Relaxed structures: ZrTiSn2S8

In ZrTiSn2S8, one S atom in 16 (next to 2 Sn and 1 Ti) was replaced by P, Cl or Br. All runs used one cell of 24 atoms, in which the atoms and the lattice relaxed.

ZrTiSn2S8 (P2/m), relaxed in r2SCAN+D3(BJ):
{"group": "P2/m", "cell": {"a": 6.323, "b": 3.597, "c": 11.706, "beta": 91.35}, "sites": [["S", "2m", 0.3201, 0, 0.8796], ["S", "2m", 0.3337, 0, 0.3739], ["S", "2n", 0.1548, 0.5, 0.1179], ["S", "2n", 0.167, 0.5, 0.6268], ["Sn", "1e", 0.5, 0.5, 0], ["Sn", "1h", 0.5, 0.5, 0.5], ["Ti", "1a", 0, 0, 0], ["Zr", "1c", 0, 0, 0.5]]}

ZrTiSn2S8 (P2/m), relaxed in rVV10:
{"group": "P2/m", "cell": {"a": 6.462, "b": 3.653, "c": 11.503, "beta": 91.7}, "sites": [["S", "2m", 0.3137, 0, 0.8761], ["S", "2m", 0.3285, 0, 0.3698], ["S", "2n", 0.1534, 0.5, 0.121], ["S", "2n", 0.165, 0.5, 0.6301], ["Sn", "1e", 0.5, 0.5, 0], ["Sn", "1h", 0.5, 0.5, 0.5], ["Ti", "1a", 0, 0, 0], ["Zr", "1c", 0, 0, 0.5]]}

P substituting for S (next to 2 Sn and 1 Ti) in ZrTiSn2S8 (P2/m), 1 in 16, relaxed in r2SCAN+D3(BJ):
24
Lattice="0 -7.2204 0 6.4073 -3.6102 0.0848 0.1571 3.6102 11.4471" pbc="T T T"
Sn 3.256 -9.02 0.135
Sn 3.256 -5.421 0.135
Ti 6.201 -3.61 0.133
P 1.983 -7.22 1.38
S 2.017 -3.61 1.429
S 5.457 -9.027 1.49
S 5.457 -5.414 1.49
S 1.16 -5.436 4.231
S 1.16 -1.784 4.231
S 4.341 -7.22 4.293
S 4.346 -3.61 4.305
Zr 0.101 -3.61 5.665
Zr 0.08 0 5.711
Sn 3.294 -5.416 5.751
Sn 3.294 -1.804 5.751
S 5.452 -5.431 7.229
S 2.226 -3.61 7.185
S 5.452 -1.79 7.229
S 2.231 0 7.196
S 4.576 -3.61 10.132
S 1.119 -1.852 10.15
S 4.4 0 10.098
S 1.119 1.852 10.15
Ti 0.231 0 11.353

P substituting for S (next to 2 Sn and 1 Ti) in ZrTiSn2S8 (P2/m), 1 in 16, relaxed in rVV10:
24
Lattice="0 -7.3271 0 6.5709 -3.6635 0.1063 0.2017 3.6635 11.2853" pbc="T T T"
Sn 3.383 -9.14 0.225
Sn 3.383 -5.514 0.225
P 1.966 -7.327 1.416
S 2.027 -3.664 1.437
S 5.625 -9.171 1.523
S 5.625 -5.483 1.523
S 1.199 -5.528 4.132
S 1.199 -1.799 4.132
S 4.518 -7.327 4.197
S 4.525 -3.664 4.217
Zr 0.126 -3.664 5.582
Zr 0.103 0 5.648
Sn 3.397 -5.497 5.667
Sn 3.397 -1.83 5.667
S 2.261 -3.664 7.119
S 2.274 0 7.139
S 5.632 -5.517 7.172
S 5.632 -1.81 7.172
S 4.545 0 9.948
S 4.748 -3.664 9.979
S 1.156 -1.89 9.979
S 1.156 1.89 9.979
Ti 0.273 0 11.161
Ti 6.547 0 11.355

Cl substituting for S (next to 2 Sn and 1 Ti) in ZrTiSn2S8 (P2/m), 1 in 16, relaxed in r2SCAN+D3(BJ):
24
Lattice="0 -7.2204 0 6.3495 -3.6102 0.0007 0.0096 3.6102 11.722" pbc="T T T"
Ti 6.331 -7.22 0.152
S 5.326 -9.045 1.388
S 5.326 -5.396 1.388
S 2.056 -3.61 1.376
Cl 1.972 -7.22 1.471
S 4.204 -7.22 4.4
S 1.033 -5.411 4.391
S 4.203 -3.61 4.398
S 1.033 -1.809 4.391
Zr 6.348 -7.22 5.869
Sn 3.173 -5.415 5.873
Zr 6.347 -3.61 5.855
Sn 3.173 -1.805 5.873
S 5.319 -5.412 7.342
S 2.138 -3.61 7.343
S 5.319 -1.808 7.342
S 2.134 0 7.34
S 4.398 0 10.206
S 4.372 -3.61 10.321
S 1.006 -1.83 10.4
S 1.006 1.83 10.4
Ti 6.309 -7.22 11.624
Sn 3.245 -5.462 11.625
Sn 3.245 -1.759 11.625

Cl substituting for S (next to 2 Sn and 1 Ti) in ZrTiSn2S8 (P2/m), 1 in 16, relaxed in rVV10:
24
Lattice="0 -7.3417 0 6.463 -3.6709 -0.0003 0.0079 3.6709 11.6256" pbc="T T T"
Ti 6.416 -7.342 0.238
S 5.431 -9.195 1.414
S 5.431 -5.489 1.414
S 2.067 -3.671 1.385
Cl 1.969 -7.342 1.494
S 4.291 -7.342 4.332
S 1.029 -5.5 4.328
S 4.289 -3.671 4.328
S 1.029 -1.842 4.328
Zr 6.459 -7.342 5.815
Sn 3.23 -5.506 5.837
Zr 6.459 -3.671 5.794
Sn 3.23 -1.836 5.837
S 5.44 -5.501 7.308
S 2.151 -3.671 7.326
S 5.44 -1.841 7.308
S 2.145 0 7.321
S 4.507 0 10.08
S 4.495 -3.671 10.185
S 0.996 -1.861 10.285
S 0.996 1.861 10.285
Ti 6.462 -7.342 11.488
Sn 3.311 -5.546 11.5
Sn 3.311 -1.795 11.5

Br substituting for S (next to 2 Sn and 1 Ti) in ZrTiSn2S8 (P2/m), 1 in 16, relaxed in r2SCAN+D3(BJ):
24
Lattice="0 -7.2239 0 6.3705 -3.612 -0.0054 -0.0018 3.612 11.8259" pbc="T T T"
Ti 6.36 -7.224 0.109
S 5.358 -9.053 1.343
S 5.358 -5.395 1.343
S 2.073 -3.612 1.334
Br 2.003 -7.224 1.606
S 4.218 -7.224 4.475
S 1.02 -5.41 4.471
S 4.207 -3.612 4.463
S 1.02 -1.814 4.471
Sn 3.171 -5.417 5.936
Zr 6.354 -3.612 5.926
Sn 3.171 -1.807 5.936
Zr 6.36 -7.224 5.956
S 5.321 -5.412 7.411
S 2.139 -3.612 7.413
S 5.321 -1.812 7.411
S 2.13 0 7.403
S 4.385 0 10.265
S 4.384 -3.612 10.384
S 1.004 -1.836 10.473
S 1.004 1.836 10.473
Ti 6.298 -7.224 11.663
Sn 3.252 -5.459 11.699
Sn 3.252 -1.765 11.699

Br substituting for S (next to 2 Sn and 1 Ti) in ZrTiSn2S8 (P2/m), 1 in 16, relaxed in rVV10:
24
Lattice="0 -7.3418 0 6.4861 -3.6709 -0.0096 -0.0097 3.6709 11.7308" pbc="T T T"
Ti 6.449 -7.342 0.192
S 2.087 -3.671 1.343
S 5.468 -9.2 1.367
S 5.468 -5.484 1.367
Br 2.011 -7.342 1.631
S 4.308 -7.342 4.403
S 1.007 -5.496 4.409
S 4.294 -3.671 4.388
S 1.007 -1.846 4.409
Zr 6.47 -7.342 5.905
Sn 3.223 -5.506 5.89
Zr 6.463 -3.671 5.87
Sn 3.223 -1.836 5.89
S 5.437 -5.499 7.376
S 2.152 -3.671 7.394
S 5.437 -1.843 7.376
S 2.14 0 7.382
S 4.486 0 10.137
S 4.504 -3.671 10.248
S 0.99 -1.866 10.357
S 0.99 1.866 10.357
Ti 6.44 -7.342 11.521
Sn 3.312 -5.538 11.577
Sn 3.312 -1.803 11.577
